Hexagonal YHf2Zr from first principles

This crystal was modelled from LuHf2Zr (P-6m2; itself made from HfZr by substitution) by replacing Lu by Y.

The geometry is from PBEsol (VASP, 450 eV cutoff) under symmetry constraints. Values from the machine-learned potential PET-MAD-S 1.6 and LAK (VASP) follow a separate relaxation.

Computing times, on virtual CPUs of a shared server
Method | k-points | One run
PBEsol (VASP) | 14×14×4 | 74 s on 1 CPU
LAK (VASP) | 14×14×4 | 2.5 min on 2 CPUs
PET-MAD-S 1.6 | n/a | under 1 s on 1 CPU
One run is the wall time to compute the 4-atom cell from scratch, at fixed geometry with those k-points, plus any analysis of its bands, orbitals and charges, which differs between methods.

The density of states is a broadened average over interpolated bands, and can be 20% or more from the value at the Fermi level itself. The Fermi velocity is from interpolated bands, which at times puts it 10 to 20% too low. The k-mesh alone can make changes of about 3% in the density of states, so its trend here is hardly resolved.

The crystal is hexagonal (P-6m2). Its primitive cell in extended XYZ format, in Å:
4
Lattice="3.2422 0 0 -1.6211 2.8078 0 0 0 10.3384" pbc="T T T"
Zr 0 0 0
Y 0 0 5.169
Hf 0 1.872 2.459
Hf 0 1.872 7.879

Formation energy (eV/atom): PBEsol gives 0.079, PET-MAD-S 1.6 gives 0.080, LAK gives 0.104
Volume per atom (Å³): PBEsol gives 23.53, PET-MAD-S 1.6 gives 24.64, LAK gives 25.99
Bulk modulus (GPa): PBEsol gives 86, PET-MAD-S 1.6 gives 71
Density of states at E_F (states/eV per atom): PBEsol gives 0.92, LAK gives 0.80
Shear modulus (GPa): PBEsol gives 48, PET-MAD-S 1.6 gives 44
Debye temperature from elasticity (K): PBEsol gives 260, PET-MAD-S 1.6 gives 251
Highest phonon at Γ (cm⁻¹): PBEsol gives 156, PET-MAD-S 1.6 gives 154
Mean Fermi velocity (10⁵ m/s): PBEsol gives 2.7, LAK gives 3.1

It has no band gap in PBEsol, and the states at the Fermi level are mainly Hf d and Y d.

At 0 K, PBEsol finds no imaginary vibration at the zone centre. In PBEsol it is unstable against its elements.